Relaxed structures: MgCd2Zn3O6

One point defect at a time was put into MgCd2Zn3O6: O vacancy (site 1 of 6); Cd vacancy (site 1 of 2). The perfect cell has 36 atoms. Its lattice was held, and the atoms relaxed.

MgCd2Zn3O6 (Cm), relaxed in r2SCAN+D4:
{"group": "Cm", "cell": {"a": 12.35, "b": 3.328, "c": 7.913, "beta": 105.15}, "sites": [["Cd", "2a", 0.052, 0.5, 0.1117], ["Cd", "2a", 0.2203, 0, 0.4485], ["Mg", "2a", 0.2823, 0, 0.0447], ["O", "2a", 0.0871, 0, 0.5834], ["O", "2a", 0.1653, 0, 0.166], ["O", "2a", 0.2635, 0.5, 0.8984], ["O", "2a", 0.3313, 0.5, 0.5269], ["O", "2a", 0.4202, 0, 0.2479], ["O", "2a", 0.4774, 0, 0.8314], ["Zn", "2a", 0.1084, 0.5, 0.7281], ["Zn", "2a", 0.3883, 0.5, 0.7777], ["Zn", "2a", 0.4434, 0.5, 0.396]]}

A neutral O vacancy (site 1 of 6) in MgCd2Zn3O6 (Cm), 36-atom cell, relaxed in r2SCAN:
35
Lattice="2.0513 0 -7.6674 -6.1899 5.008 0.013 6.1899 5.008 -0.013" pbc="T T T"
Mg 5.722 3.339 -7.504
Mg -0.735 5.017 -7.296
Mg 5.454 6.668 -7.31
Cd 2.541 8.347 -6.756
Cd 2.631 1.946 -6.727
Cd 2.631 4.732 -6.727
O -2.472 5.103 -6.376
O 3.718 6.582 -6.389
O 0.584 1.664 -5.778
O 0.584 5.013 -5.778
O 0.529 8.347 -5.793
Zn 6.705 5.028 -4.665
Zn 0.515 6.657 -4.652
Zn 0.539 3.339 -4.634
Cd 3.813 3.339 -4.516
Cd -2.361 5.02 -4.192
Cd 3.829 6.666 -4.205
O 5.018 4.943 -3.667
O -1.172 6.742 -3.653
O -1.135 3.339 -3.606
O 1.952 3.339 -3.204
O -4.308 4.997 -3.166
O 1.881 6.688 -3.179
Zn 1.876 1.687 -2.101
Zn 1.876 4.991 -2.101
Zn 1.839 8.347 -2.057
Zn 5.283 5.044 -1.751
Zn -0.949 3.339 -1.67
Zn -0.907 6.642 -1.738
O 0.063 1.681 -1.203
O 0.063 4.997 -1.203
O -0.021 8.347 -1.215
O 3.455 5.023 -0.799
O -2.735 6.662 -0.786
O -2.768 3.339 -0.749

A neutral O vacancy (site 1 of 6) in MgCd2Zn3O6 (Cm), 36-atom cell, relaxed in PBE:
35
Lattice="2.0757 0 -7.7714 -6.264 5.0775 0.0131 6.264 5.0775 -0.0131" pbc="T T T"
Mg 5.818 3.385 -7.616
Mg -0.751 5.088 -7.392
Mg 5.513 6.759 -7.405
Cd 2.583 8.463 -6.856
Cd 2.65 1.965 -6.817
Cd 2.65 4.805 -6.817
O -2.507 5.176 -6.461
O 3.757 6.672 -6.474
O 0.581 1.689 -5.857
O 0.581 5.081 -5.857
O 0.544 8.463 -5.879
Zn 0.54 3.385 -4.696
Zn 6.787 5.098 -4.732
Zn 0.523 6.749 -4.719
Cd 3.856 3.385 -4.564
Cd -2.383 5.091 -4.256
Cd 3.881 6.757 -4.269
O -1.159 3.385 -3.653
O 5.078 5.014 -3.719
O -1.186 6.833 -3.706
O 1.971 3.385 -3.247
O -4.352 5.069 -3.212
O 1.912 6.778 -3.225
Zn 1.901 1.712 -2.128
Zn 1.901 5.058 -2.128
Zn 1.87 8.463 -2.093
Zn 5.346 5.116 -1.777
Zn -0.918 6.731 -1.764
Zn -0.965 3.385 -1.692
O 0.064 1.706 -1.218
O 0.064 5.064 -1.218
O -0.022 8.463 -1.232
O 3.498 5.092 -0.799
O -2.766 6.756 -0.786
O -2.804 3.385 -0.745

A neutral O vacancy (site 1 of 6) in MgCd2Zn3O6 (Cm), 36-atom cell, relaxed in r2SCAN+D4:
35
Lattice="2.0494 0 -7.6429 -6.1751 4.9923 0.0154 6.1751 4.9923 -0.0154" pbc="T T T"
Mg 5.69 3.328 -7.471
Mg -0.728 5 -7.274
Mg 5.447 6.649 -7.289
Cd 2.633 1.94 -6.707
Cd 2.633 4.716 -6.707
Cd 2.529 8.32 -6.73
O -2.461 5.084 -6.358
O 3.714 6.564 -6.373
O 0.59 1.658 -5.763
O 0.59 4.998 -5.763
O 0.522 8.32 -5.771
Zn 6.689 5.014 -4.651
Zn 0.544 3.328 -4.622
Zn 0.514 6.634 -4.635
Cd 3.808 3.328 -4.507
Cd -2.356 5.002 -4.178
Cd 3.819 6.647 -4.193
O 5.007 4.929 -3.655
O -1.126 3.328 -3.596
O -1.168 6.72 -3.64
O 1.952 3.328 -3.196
O -4.297 4.981 -3.153
O 1.878 6.668 -3.169
Zn 1.872 1.681 -2.095
Zn 1.872 4.976 -2.095
Zn 1.835 8.32 -2.048
Zn -0.945 3.328 -1.665
Zn 5.268 5.025 -1.743
Zn -0.907 6.623 -1.728
O 0.064 1.674 -1.199
O 0.064 4.982 -1.199
O -0.016 8.32 -1.212
O 3.445 5.007 -0.796
O -2.73 6.642 -0.781
O -2.758 3.328 -0.748

A neutral Cd vacancy (site 1 of 2) in MgCd2Zn3O6 (Cm), 36-atom cell, spin-polarized, relaxed in r2SCAN:
35
Lattice="2.0513 0 -7.6674 -6.1899 5.008 0.013 6.1899 5.008 -0.013" pbc="T T T"
Mg 5.477 3.339 -7.34
Mg -0.727 5.015 -7.32
Mg 5.463 6.671 -7.333
Cd 2.476 1.705 -6.756
Cd 2.476 4.972 -6.756
Cd 2.532 8.347 -6.817
O 3.763 3.339 -6.488
O -2.423 5.029 -6.375
O 3.767 6.656 -6.388
O 0.61 8.347 -5.801
O 0.542 1.655 -5.743
O 0.542 5.022 -5.743
Zn 6.709 4.954 -4.658
Zn 0.537 3.339 -4.606
Zn 0.519 6.731 -4.645
Cd -2.321 5.111 -4.217
Cd 3.869 6.574 -4.23
O -1.189 3.339 -3.645
O 5.095 4.945 -3.629
O -1.095 6.74 -3.616
O -4.26 5.009 -3.195
O 1.93 6.676 -3.208
O 1.787 3.339 -3.118
Zn 1.907 1.685 -2.105
Zn 1.907 4.992 -2.105
Zn 1.922 8.347 -2.104
Zn -0.912 3.339 -1.723
Zn 5.248 4.966 -1.734
Zn -0.942 6.719 -1.721
O 0.031 1.64 -1.271
O 0.031 5.038 -1.271
O 0.089 8.347 -1.281
O -2.71 3.339 -0.774
O 3.479 5.013 -0.798
O -2.711 6.672 -0.785

A neutral Cd vacancy (site 1 of 2) in MgCd2Zn3O6 (Cm), 36-atom cell, spin-polarized, relaxed in PBE:
35
Lattice="2.0757 0 -7.7714 -6.264 5.0775 0.0131 6.264 5.0775 -0.0131" pbc="T T T"
Mg 5.54 3.385 -7.442
Mg -0.738 5.082 -7.419
Mg 5.526 6.765 -7.432
Cd 2.555 8.463 -6.912
Cd 2.516 1.726 -6.848
Cd 2.516 5.044 -6.848
O 3.8 3.385 -6.598
O -2.456 5.092 -6.459
O 3.808 6.756 -6.472
O 0.613 8.463 -5.879
O 0.557 1.683 -5.833
O 0.557 5.087 -5.833
Zn 0.545 3.385 -4.673
Zn 6.783 5.026 -4.719
Zn 0.519 6.821 -4.706
Cd -2.345 5.176 -4.277
Cd 3.919 6.672 -4.29
O -1.199 3.385 -3.692
O 5.16 5.045 -3.676
O -1.104 6.802 -3.663
O 1.963 6.768 -3.251
O 1.8 3.385 -3.156
O -4.301 5.079 -3.238
Zn 1.93 1.709 -2.133
Zn 1.93 5.061 -2.133
Zn 1.944 8.463 -2.134
Zn 5.305 5.04 -1.765
Zn -0.959 6.808 -1.752
Zn -0.927 3.385 -1.743
O 0.033 1.668 -1.279
O 0.033 5.102 -1.279
O 0.083 8.463 -1.296
O -2.746 3.385 -0.775
O 3.519 5.084 -0.8
O -2.745 6.764 -0.786

A neutral Cd vacancy (site 1 of 2) in MgCd2Zn3O6 (Cm), 36-atom cell, spin-polarized, relaxed in r2SCAN+D4:
35
Lattice="2.0494 0 -7.6429 -6.1751 4.9923 0.0154 6.1751 4.9923 -0.0154" pbc="T T T"
Mg 5.467 3.328 -7.316
Mg -0.72 5 -7.297
Mg 5.455 6.649 -7.313
Cd 2.531 8.32 -6.791
Cd 2.474 1.704 -6.731
Cd 2.474 4.953 -6.731
O 3.764 3.328 -6.449
O -2.411 5.016 -6.355
O 3.764 6.633 -6.371
O 0.613 8.32 -5.784
O 0.542 1.649 -5.724
O 0.542 5.007 -5.724
Zn 0.537 3.328 -4.592
Zn 6.69 4.936 -4.645
Zn 0.515 6.712 -4.63
Cd -2.315 5.101 -4.201
Cd 3.86 6.547 -4.216
O -1.187 3.328 -3.636
O 5.076 4.912 -3.624
O -1.099 6.737 -3.608
O -4.251 4.994 -3.184
O 1.924 6.655 -3.199
O 1.791 3.328 -3.114
Zn 1.905 1.681 -2.099
Zn 1.905 4.975 -2.099
Zn 1.918 8.32 -2.097
Zn -0.909 3.328 -1.718
Zn 5.235 4.948 -1.733
Zn -0.94 6.7 -1.718
O 0.032 1.634 -1.268
O 0.032 5.022 -1.268
O 0.091 8.32 -1.276
O -2.701 3.328 -0.77
O 3.471 4.996 -0.797
O -2.704 6.652 -0.781
